Relaxed structures: Li9Al4

In Li9Al4, one Al atom in 8 (site 1 of 2) was replaced by Ga, Ge or Hg. All runs used one cell of 26 atoms, in which the atoms and the lattice relaxed.

Li9Al4 (P-1), relaxed in PBEsol (VASP):
{"group": "P-1", "cell": {"a": 4.444, "b": 5.334, "c": 9.542, "alpha": 75.01, "beta": 76.54, "gamma": 89.98}, "sites": [["Al", "2i", 0.151, 0.2175, 0.6977], ["Al", "2i", 0.3858, 0.0681, 0.2287], ["Li", "1a", 0, 0, 0], ["Li", "2i", 0.0845, 0.6381, 0.8307], ["Li", "2i", 0.2325, 0.8407, 0.5352], ["Li", "2i", 0.3082, 0.4736, 0.3838], ["Li", "2i", 0.4565, 0.6748, 0.0872]]}

Ga substituting for Al (site 1 of 2) in Li9Al4 (P-1), 1 in 8, relaxed in PBEsol (VASP):
26
Lattice="-1.4017 4.4266 5.1328 1.4028 4.4252 -5.1313 -9.2522 -2.214 0.0209" pbc="T T T"
Li 1.399 4.428 -5.119
Al -5.354 2.217 -3.996
Li -0.705 4.425 -3.249
Li -2.811 2.255 -2.666
Li -4.992 4.425 -2.388
Li -7.183 2.215 -1.843
Li -0.348 2.204 -1.671
Li -0.342 6.649 -1.668
Ga -2.479 4.425 -1.113
Li -4.746 2.204 -0.806
Li -4.746 6.647 -0.809
Al -7.047 -0.002 -0.344
Al -7.034 4.425 -0.33
Li -0.027 4.424 -0.018
Al -2.219 2.235 0.341
Al -2.222 6.618 0.339
Li -4.536 -0.003 0.802
Li -4.485 4.426 0.813
Al -6.77 2.207 1.134
Li -8.884 0.003 1.696
Li -8.899 4.421 1.687
Li -2.06 4.427 1.871
Li -4.213 2.17 2.466
Li -6.427 4.424 2.703
Li -8.589 2.209 3.293
Al -3.891 4.427 4.014

Ge substituting for Al (site 1 of 2) in Li9Al4 (P-1), 1 in 8, relaxed in PBEsol (VASP):
26
Lattice="-1.4084 4.4117 5.121 1.3872 4.4024 -5.1188 -9.2399 -2.1813 0.0146" pbc="T T T"
Li -7.855 2.225 -5.084
Al -5.366 2.224 -3.987
Li -0.712 4.408 -3.196
Li -2.839 2.258 -2.667
Li -4.979 4.417 -2.372
Li -7.173 2.222 -1.843
Li -0.357 2.183 -1.67
Li -0.361 6.632 -1.658
Ge -2.477 4.411 -1.108
Li -4.762 2.197 -0.801
Li -4.789 6.644 -0.814
Al -7.042 0.016 -0.354
Al -7.041 4.422 -0.334
Li -0.034 4.402 -0.032
Al -2.225 2.209 0.365
Al -2.249 6.619 0.363
Li -4.529 0.005 0.764
Li -4.477 4.422 0.787
Al -6.775 2.212 1.13
Li -8.866 0.019 1.698
Li -8.898 4.432 1.68
Li -2.044 4.415 1.854
Li -4.23 2.163 2.455
Li -6.427 4.425 2.681
Li -8.6 2.22 3.274
Al -3.889 4.419 3.966

Hg substituting for Al (site 1 of 2) in Li9Al4 (P-1), 1 in 8, relaxed in PBEsol (VASP):
26
Lattice="-1.4028 4.4605 5.1414 1.4121 4.465 -5.1428 -9.2805 -2.2411 0.0239" pbc="T T T"
Li -7.873 2.223 -5.099
Al -5.358 2.228 -4.012
Li -0.685 4.463 -3.239
Li -2.814 2.234 -2.694
Li -5.032 4.459 -2.41
Li -7.195 2.223 -1.854
Li -0.347 2.202 -1.666
Li -0.343 6.723 -1.667
Hg -2.498 4.461 -1.133
Li -4.739 2.211 -0.817
Li -4.731 6.705 -0.817
Al -7.067 -0.006 -0.338
Al -7.067 4.456 -0.339
Li 0.007 4.461 -0.012
Al -2.215 2.207 0.361
Al -2.21 6.712 0.362
Li -4.538 -0.003 0.821
Li -4.537 4.459 0.818
Al -6.771 2.221 1.133
Li -8.926 0.002 1.694
Li -8.93 4.441 1.692
Li -2.073 4.458 1.871
Li -4.224 2.223 2.445
Li -6.458 4.454 2.713
Li -8.599 2.223 3.307
Al -3.896 4.458 4.031
